Computed properties of Ru4Co4Au (I4/mmm)

This crystal was built from Ru4Ir5 (I4/mmm) by replacing Ir by Au, then replacing 80% of the Au by Co in an ordered pattern.

How was it computed?
Structure relaxed by PBEsol in our DFT code. Relaxed separately: the hybrid HSE06 (our DFT code), the machine-learned potential MACE-MPA-0 and the hybrid HSEsol (our DFT code).

Computing times, on virtual CPUs of a shared AMD EPYC server
Method | k-points | One run
PBEsol (our DFT code) | 9×9×9 | 42 s on 1 CPU
r2SCAN (Quantum ESPRESSO) | 9×9×9 | not given
HSEsol (our DFT code) | 9×9×9 | 36 s on 16 CPUs
HSE06 (our DFT code) | 9×9×9 | 45 s on 16 CPUs
MACE-MPA-0 | n/a | under 1 s on 1 CPU
PBEsol+DMFT (w2dynamics) | 10×10×10 | not given
One run is the wall time to compute the 9-atom cell from scratch, at fixed geometry with those k-points, plus any analysis of its bands, orbitals and charges, which differs between methods. DMFT's k-points and times are for primitive cells, which can have fewer atoms, and one run covers its bands and all the iterations of its loop.

The properties listed below are for a state with no moment on Co. Bulk Ru4Co4Au was computed without spin, since parallel spins gain little or nothing in it. At its relaxed geometry under PBEsol, an antiparallel start keeps its moments and ends about 5 meV per magnetic atom lower, which may be the k-mesh's error, so whether it is magnetic is left open. HSE06 tends to make a metal's bands too wide and its moments too large, so a GGA is often nearer to measurement. HSEsol tends to make a metal's bands too wide and its moments too large, so a GGA is often nearer to measurement. HSEsol is HSE06's screened hybrid on PBEsol in place of PBE. The density of states is a broadened average over interpolated bands, and can be 20% or more from the value at the Fermi level itself.

Where are the atoms?
Tetragonal, I4/mmm (No. 139), with a = 7.839 Å, c = 3.616 Å
Ru 8i (0, 0.337, 0)
Au 2a (0, 0, 0)
Co 8h (0.323, 0.323, 0)

What is known of its stability?
At 0 K, MACE-MPA-0 finds no imaginary vibration in a supercell of 72 atoms. In PBEsol it is unstable against its elements.

What does the calculation predict?
Property | Method and value
Formation energy (eV/atom) | PBEsol gives 0.216, HSE06 gives 0.673, MACE-MPA-0 gives 0.225
Volume per atom (Å³) | PBEsol gives 12.35, HSE06 gives 12.34, MACE-MPA-0 gives 13.19, HSEsol gives 12.04
Bulk modulus (GPa) | MACE-MPA-0 gives 215
Density of states within 0.4 eV of E_F (states/eV per atom) | PBEsol gives 1.35, HSE06 gives 0.69, HSEsol gives 0.68

It has no band gap in PBEsol, and the states at the Fermi level are mainly Co d and Ru d. It has none in HSEsol or HSE06 either. Dynamical mean-field theory (PBEsol+DMFT in w2dynamics; U = 7.3 eV and J = 0.88 eV on Co d; U = 4.7 eV and J = 0.62 eV on Ru d) describes the paramagnet at 600 K. Such results depend on U and J. The paramagnet is a Fermi liquid. It has a mass enhancement of 1.6 and no large unscreened d moment.